Relaxed structures: Ti2InN

In Ti2InN, one Ti atom in 16 was replaced by Ca, Cr or Ru. All runs used one cell of 32 atoms, in which the atoms and the lattice relaxed.

Ca substituting for Ti in Ti2InN (P63/mmc), 1 in 16, relaxed in PBEsol:
{"group": "P3m1", "cell": {"a": 6.189, "c": 13.903}, "sites": [["Ca", "1a", 0, 0, 0.5921], ["In", "1a", 0, 0, 0.2494], ["In", "1c", "2/3", "1/3", 0.7478], ["In", "3d", 0.0013, 0.5007, 0.2481], ["In", "3d", 0.1723, 0.3445, 0.757], ["N", "1b", "1/3", "2/3", 0.0022], ["N", "1b", "1/3", "2/3", 0.499], ["N", "3d", 0.3326, 0.1663, 0.0016], ["N", "3d", 0.3449, 0.1725, 0.4934], ["Ti", "1a", 0, 0, 0.9243], ["Ti", "1c", "2/3", "1/3", 0.0787], ["Ti", "1c", "2/3", "1/3", 0.415], ["Ti", "3d", 0.1664, 0.3328, 0.0784], ["Ti", "3d", 0.1674, 0.3347, 0.4196], ["Ti", "3d", 0.5004, 0.0008, 0.926], ["Ti", "3d", 0.5008, 0.0017, 0.573]]}

Ca substituting for Ti in Ti2InN (P63/mmc), 1 in 16, relaxed in HSE06:
{"group": "P3m1", "cell": {"a": 6.208, "c": 13.96}, "sites": [["Ca", "1a", 0, 0, 0.5918], ["In", "1a", 0, 0, 0.2496], ["In", "1c", "2/3", "1/3", 0.7478], ["In", "3d", 0.0014, 0.5007, 0.2479], ["In", "3d", 0.172, 0.3441, 0.7574], ["N", "1b", "1/3", "2/3", 0.0023], ["N", "1b", "1/3", "2/3", 0.4996], ["N", "3d", 0.3326, 0.1663, 0.0016], ["N", "3d", 0.3467, 0.1734, 0.4932], ["Ti", "1a", 0, 0, 0.9249], ["Ti", "1c", "2/3", "1/3", 0.0781], ["Ti", "1c", "2/3", "1/3", 0.4151], ["Ti", "3d", 0.1663, 0.3325, 0.0776], ["Ti", "3d", 0.1679, 0.3357, 0.4199], ["Ti", "3d", 0.5005, 0.0009, 0.9267], ["Ti", "3d", 0.5006, 0.0012, 0.5728]]}

Cr substituting for Ti in Ti2InN (P63/mmc), 1 in 16, spin-polarized, relaxed in PBEsol:
{"group": "P3m1", "cell": {"a": 6.087, "c": 13.854}, "sites": [["Cr", "1a", 0, 0, 0.5761], ["In", "1a", 0, 0, 0.2508], ["In", "1c", "2/3", "1/3", 0.7497], ["In", "3d", 0.0005, 0.5002, 0.251], ["In", "3d", 0.1648, 0.3296, 0.7475], ["N", "1b", "1/3", "2/3", 0.5004], ["N", "1b", "1/3", "2/3", 0.9997], ["N", "3d", 0.3329, 0.1664, 0.5014], ["N", "3d", 0.3339, 0.1669, 0.9996], ["Ti", "1a", 0, 0, 0.9201], ["Ti", "1c", "2/3", "1/3", 0.0796], ["Ti", "1c", "2/3", "1/3", 0.4216], ["Ti", "3d", 0.0001, 0.5001, 0.9192], ["Ti", "3d", 0.0004, 0.5002, 0.5795], ["Ti", "3d", 0.1656, 0.3312, 0.4228], ["Ti", "3d", 0.1668, 0.3335, 0.0795]]}

Cr substituting for Ti in Ti2InN (P63/mmc), 1 in 16, spin-polarized, relaxed in HSE06:
{"group": "P3m1", "cell": {"a": 6.126, "c": 13.915}, "sites": [["Cr", "1a", 0, 0, 0.583], ["In", "1a", 0, 0, 0.2506], ["In", "1c", "2/3", "1/3", 0.7487], ["In", "3d", 0.1669, 0.3337, 0.75], ["In", "3d", 0.5001, 0.0001, 0.2502], ["N", "1b", "1/3", "2/3", 0.501], ["N", "1b", "1/3", "2/3", 0.9998], ["N", "3d", 0.3334, 0.1667, 0.9998], ["N", "3d", 0.3337, 0.1668, 0.5001], ["Ti", "1a", 0, 0, 0.9212], ["Ti", "1c", "2/3", "1/3", 0.0793], ["Ti", "1c", "2/3", "1/3", 0.4202], ["Ti", "3d", 0.1669, 0.3338, 0.079], ["Ti", "3d", 0.167, 0.3341, 0.4223], ["Ti", "3d", 0.5002, 0.0004, 0.9204], ["Ti", "3d", 0.5002, 0.0004, 0.5769]]}

Cr substituting for Ti in Ti2InN (P63/mmc), 1 in 16, spin-polarized, relaxed in HISS:
{"group": "P3m1", "cell": {"a": 6.112, "c": 13.911}, "sites": [["Cr", "1a", 0, 0, 0.5852], ["In", "1a", 0, 0, 0.2505], ["In", "1c", "2/3", "1/3", 0.7489], ["In", "3d", 0.0012, 0.5006, 0.2508], ["In", "3d", 0.1675, 0.3351, 0.749], ["N", "1b", "1/3", "2/3", 0.0002], ["N", "1b", "1/3", "2/3", 0.4996], ["N", "3d", 0.3245, 0.1623, 0.5004], ["N", "3d", 0.3331, 0.1665, 0.0005], ["Ti", "1a", 0, 0, 0.9161], ["Ti", "1c", "2/3", "1/3", 0.0825], ["Ti", "1c", "2/3", "1/3", 0.4215], ["Ti", "3d", 0.1664, 0.3329, 0.4233], ["Ti", "3d", 0.1668, 0.3337, 0.0792], ["Ti", "3d", 0.5002, 0.0004, 0.9206], ["Ti", "3d", 0.5013, 0.0025, 0.5748]]}

Ru substituting for Ti in Ti2InN (P63/mmc), 1 in 16, relaxed in PBEsol:
{"group": "P3m1", "cell": {"a": 6.094, "c": 13.883}, "sites": [["In", "1a", 0, 0, 0.2508], ["In", "1c", "2/3", "1/3", 0.7496], ["In", "3d", 0.0019, 0.501, 0.2503], ["In", "3d", 0.1659, 0.3319, 0.7492], ["N", "1b", "1/3", "2/3", 0.5008], ["N", "1b", "1/3", "2/3", 0.9998], ["N", "3d", 0.3344, 0.1672, 0], ["N", "3d", 0.3439, 0.1719, 0.498], ["Ru", "1a", 0, 0, 0.5877], ["Ti", "1a", 0, 0, 0.9212], ["Ti", "1c", "2/3", "1/3", 0.0801], ["Ti", "1c", "2/3", "1/3", 0.4168], ["Ti", "3d", 0.1653, 0.3307, 0.4232], ["Ti", "3d", 0.1669, 0.3337, 0.0792], ["Ti", "3d", 0.5004, 0.0007, 0.9196], ["Ti", "3d", 0.5006, 0.0012, 0.5783]]}

Ru substituting for Ti in Ti2InN (P63/mmc), 1 in 16, relaxed in HSE06:
{"group": "P3m1", "cell": {"a": 6.09, "c": 13.997}, "sites": [["In", "1a", 0, 0, 0.2512], ["In", "1c", "2/3", "1/3", 0.7493], ["In", "3d", 0.0019, 0.5009, 0.2504], ["In", "3d", 0.1661, 0.3321, 0.749], ["N", "1b", "1/3", "2/3", 0.0002], ["N", "1b", "1/3", "2/3", 0.5009], ["N", "3d", 0.3345, 0.1673, 0], ["N", "3d", 0.3443, 0.1722, 0.4978], ["Ru", "1a", 0, 0, 0.5888], ["Ti", "1a", 0, 0, 0.9206], ["Ti", "1c", "2/3", "1/3", 0.0807], ["Ti", "1c", "2/3", "1/3", 0.4164], ["Ti", "3d", 0.1654, 0.3307, 0.4235], ["Ti", "3d", 0.1669, 0.3338, 0.0797], ["Ti", "3d", 0.5004, 0.0007, 0.9194], ["Ti", "3d", 0.5006, 0.0011, 0.5775]]}
